Relaxed structures: LuTaO4

In LuTaO4, one Lu atom in 4 was replaced by Rh or Ir. All runs used one cell of 24 atoms, in which the atoms and the lattice relaxed.

LuTaO4 (P2/c), relaxed in r2SCAN+D3(BJ):
{"group": "P2/c", "cell": {"a": 5.045, "b": 5.383, "c": 5.224, "beta": 96.11}, "sites": [["Lu", "2e", 0, 0.2333, 0.25], ["O", "4g", 0.2484, 0.0793, 0.5936], ["O", "4g", 0.265, 0.4358, 0.9943], ["Ta", "2f", 0.5, 0.301, 0.75]]}

Rh substituting for Lu in LuTaO4 (P2/c), 1 in 4, relaxed in HSE06 (doubtful: the result may have an error that comes from the set-up or the analysis):
24
Lattice="-4.5525 0 -5.3156 4.905 5.7099 0.1411 4.905 -5.7099 0.1411" pbc="T T T"
O 1.796 -2.345 -4.861
O 1.765 3.488 -4.815
O -3.417 0.644 -4.725
O 1.491 0.745 -4.71
Lu 0.257 -1.063 -4.002
Ta 2.717 -3.889 -3.81
Ta 2.717 1.877 -3.81
Lu 5.176 -1.063 -3.619
O -0.959 0.644 -3.178
O 3.942 0.745 -2.91
O 3.638 -2.345 -2.759
O 3.668 3.488 -2.805
O 1.521 2.367 -2.325
O 1.523 -3.513 -2.178
O 1.302 -0.664 -2.084
O 6.251 -0.612 -1.76
Lu 0.088 1.1 -1.294
Ta 2.445 -1.876 -1.238
Rh 4.993 0.861 -1.152
Ta 2.636 3.833 -1.208
O 3.735 -0.612 -0.544
O 3.558 2.197 -0.268
O 8.684 -0.664 -0.221
O 3.56 -3.343 -0.121

Rh substituting for Lu in LuTaO4 (P2/c), 1 in 4, relaxed in PBEsol (doubtful: the result may have an error that comes from the set-up or the analysis):
24
Lattice="-4.5533 0 -5.3053 4.89 5.6966 0.1544 4.89 -5.6966 0.1544" pbc="T T T"
O 1.778 -2.342 -4.829
O 1.726 3.48 -4.776
O -3.429 0.63 -4.718
O 1.474 0.743 -4.699
Lu 0.249 -1.054 -4.005
Ta 2.698 -3.888 -3.786
Ta 2.698 1.871 -3.786
Lu 5.146 -1.054 -3.566
O -0.956 0.63 -3.163
O 3.921 0.743 -2.873
O 3.669 3.48 -2.795
O 3.617 -2.342 -2.743
O 1.5 2.369 -2.302
O 1.501 -3.519 -2.152
O 1.279 -0.655 -2.092
O 6.246 -0.598 -1.732
Lu 0.084 1.093 -1.288
Ta 2.42 -1.868 -1.225
Ta 2.639 3.828 -1.196
Rh 4.974 0.857 -1.133
O 3.703 -0.598 -0.534
O 3.557 2.177 -0.269
O 8.669 -0.655 -0.175
O 3.558 -3.328 -0.119

Rh substituting for Lu in LuTaO4 (P2/c), 1 in 4, relaxed in r2SCAN (doubtful: the result may have an error that comes from the set-up or the analysis):
24
Lattice="-4.5583 0 -5.3154 4.9065 5.7071 0.1451 4.9065 -5.7071 0.1451" pbc="T T T"
O 1.788 -2.343 -4.858
O 1.749 3.483 -4.812
O -3.424 0.636 -4.73
O 1.492 0.732 -4.703
Lu 0.256 -1.068 -4
Ta 2.714 -3.895 -3.805
Ta 2.714 1.87 -3.805
Lu 5.173 -1.068 -3.61
O -0.96 0.636 -3.17
O 3.937 0.732 -2.907
O 3.641 -2.343 -2.752
O 3.68 3.483 -2.798
O 1.514 2.368 -2.322
O 1.516 -3.509 -2.179
O 1.298 -0.652 -2.089
O 6.262 -0.607 -1.767
Lu 0.087 1.106 -1.293
Ta 2.44 -1.867 -1.235
Ta 2.641 3.84 -1.205
Rh 4.994 0.864 -1.147
O 3.725 -0.607 -0.528
O 3.565 2.199 -0.261
O 8.69 -0.652 -0.206
O 3.566 -3.339 -0.118

Rh substituting for Lu in LuTaO4 (P2/c), 1 in 4, relaxed in r2SCAN+D3(BJ) (doubtful: the result may have an error that comes from the set-up or the analysis):
24
Lattice="-4.5493 0 -5.2991 4.8998 5.6828 0.1421 4.8998 -5.6828 0.1421" pbc="T T T"
O 1.785 -2.339 -4.852
O 1.745 3.463 -4.806
O -3.416 0.622 -4.72
O 1.492 0.723 -4.693
Lu 0.256 -1.074 -3.991
Ta 2.713 -3.885 -3.797
Ta 2.713 1.858 -3.797
Lu 5.169 -1.074 -3.603
O -0.958 0.622 -3.158
O 3.934 0.723 -2.9
O 3.68 3.463 -2.787
O 3.64 -2.339 -2.742
O 1.508 2.367 -2.324
O 1.511 -3.49 -2.178
O 1.299 -0.638 -2.09
O 6.256 -0.596 -1.768
Lu 0.088 1.111 -1.289
Ta 2.436 -1.853 -1.234
Ta 2.639 3.83 -1.202
Rh 4.987 0.864 -1.147
O 3.719 -0.596 -0.526
O 3.564 2.193 -0.259
O 8.676 -0.638 -0.204
O 3.567 -3.315 -0.112

Ir substituting for Lu in LuTaO4 (P2/c), 1 in 4, relaxed in HSE06 (doubtful: the result may have an error that comes from the set-up or the analysis):
24
Lattice="-4.5726 0 -5.3312 4.9078 5.7294 0.1584 4.9078 -5.7294 0.1584" pbc="T T T"
O 1.792 -2.348 -4.845
O 1.74 3.506 -4.792
O -3.441 0.659 -4.729
O 1.49 0.762 -4.708
Lu 0.248 -1.044 -4.021
Ta 2.705 -3.897 -3.8
Ta 2.705 1.897 -3.8
Lu 5.163 -1.044 -3.579
O -0.964 0.659 -3.189
O 3.921 0.762 -2.893
O 3.618 -2.348 -2.756
O 3.671 3.506 -2.808
O 1.52 2.37 -2.303
O 1.515 -3.543 -2.156
O 1.281 -0.685 -2.085
O 6.279 -0.622 -1.729
Lu 0.084 1.089 -1.293
Ta 2.425 -1.891 -1.228
Ta 2.65 3.838 -1.2
Ir 4.992 0.852 -1.135
O 3.705 -0.622 -0.54
O 3.561 2.186 -0.272
O 8.702 -0.685 -0.184
O 3.556 -3.359 -0.125

Ir substituting for Lu in LuTaO4 (P2/c), 1 in 4, relaxed in PBEsol (doubtful: the result may have an error that comes from the set-up or the analysis):
24
Lattice="-4.5757 0 -5.3213 4.8945 5.7147 0.1724 4.8945 -5.7147 0.1724" pbc="T T T"
O 1.775 -2.342 -4.811
O 1.701 3.496 -4.75
O -3.457 0.648 -4.72
O 1.474 0.764 -4.704
Lu 0.239 -1.031 -4.027
Ta 2.686 -3.892 -3.775
Ta 2.686 1.892 -3.775
Lu 5.134 -1.031 -3.524
O -0.96 0.648 -3.176
O 3.899 0.764 -2.847
O 3.672 3.496 -2.801
O 3.597 -2.342 -2.74
O 1.499 2.371 -2.278
O 1.494 -3.553 -2.128
O 1.256 -0.68 -2.094
O 6.277 -0.605 -1.696
Lu 0.08 1.078 -1.287
Ta 2.399 -1.885 -1.214
Ta 2.655 3.83 -1.189
Ir 4.974 0.842 -1.115
O 3.671 -0.605 -0.534
O 3.56 2.161 -0.274
O 3.555 -3.344 -0.125
O 8.692 -0.68 -0.136

Ir substituting for Lu in LuTaO4 (P2/c), 1 in 4, relaxed in r2SCAN (doubtful: the result may have an error that comes from the set-up or the analysis):
24
Lattice="-4.5784 0 -5.331 4.9095 5.7257 0.1622 4.9095 -5.7257 0.1622" pbc="T T T"
O 1.785 -2.343 -4.84
O 1.724 3.5 -4.789
O -3.449 0.652 -4.733
O 1.49 0.751 -4.705
Lu 0.245 -1.048 -4.02
Ta 2.703 -3.9 -3.795
Ta 2.703 1.89 -3.795
Lu 5.161 -1.048 -3.571
O -0.964 0.652 -3.183
O 3.916 0.751 -2.886
O 3.621 -2.343 -2.751
O 3.682 3.5 -2.802
O 1.513 2.371 -2.299
O 1.509 -3.541 -2.155
O 1.276 -0.675 -2.09
O 6.29 -0.615 -1.734
Lu 0.083 1.094 -1.292
Ta 2.42 -1.883 -1.225
Ta 2.655 3.843 -1.197
Ir 4.992 0.851 -1.13
O 3.695 -0.615 -0.526
O 3.566 2.185 -0.267
O 8.708 -0.675 -0.169
O 3.562 -3.355 -0.123

Ir substituting for Lu in LuTaO4 (P2/c), 1 in 4, relaxed in r2SCAN+D3(BJ) (doubtful: the result may have an error that comes from the set-up or the analysis):
24
Lattice="-4.57 0 -5.316 4.9024 5.7035 0.1602 4.9024 -5.7035 0.1602" pbc="T T T"
O 1.782 -2.34 -4.833
O 1.719 3.482 -4.781
O -3.441 0.64 -4.723
O 1.49 0.743 -4.695
Lu 0.245 -1.053 -4.012
Ta 2.7 -3.891 -3.787
Ta 2.7 1.879 -3.787
Lu 5.156 -1.053 -3.562
O -0.963 0.64 -3.171
O 3.911 0.743 -2.879
O 3.682 3.482 -2.792
O 3.619 -2.34 -2.741
O 1.506 2.37 -2.3
O 1.505 -3.525 -2.153
O 1.276 -0.662 -2.091
O 6.284 -0.605 -1.734
Lu 0.083 1.097 -1.289
Ta 2.415 -1.871 -1.224
Ta 2.654 3.833 -1.194
Ir 4.986 0.851 -1.129
O 3.687 -0.605 -0.524
O 3.564 2.178 -0.265
O 8.695 -0.662 -0.166
O 3.562 -3.333 -0.118
